Relaxed structures: Cu2InGaO4

One point defect at a time was put into Cu2InGaO4: O vacancy (next to 1 Cu and 3 Ga); In vacancy. The perfect cell has 32 atoms. Its lattice was held, and the atoms relaxed.

A neutral In vacancy in Cu2InGaO4 (P-3m1), 32-atom cell, spin-polarized, relaxed in PBEsol (VASP):
{"group": "P-3m1", "cell": {"a": 6.276, "c": 11.544}, "sites": [["Cu", "2d", "1/3", "2/3", 0.2417], ["Cu", "6i", 0.1877, 0.3753, 0.7574], ["Ga", "1a", 0, 0, 0], ["Ga", "3e", 0, 0.5, 0], ["In", "3f", 0, 0.5, 0.5], ["O", "2d", "1/3", "2/3", 0.0827], ["O", "2d", "1/3", "2/3", 0.3976], ["O", "6i", 0.1673, 0.3346, 0.9171], ["O", "6i", 0.176, 0.352, 0.6054]]}
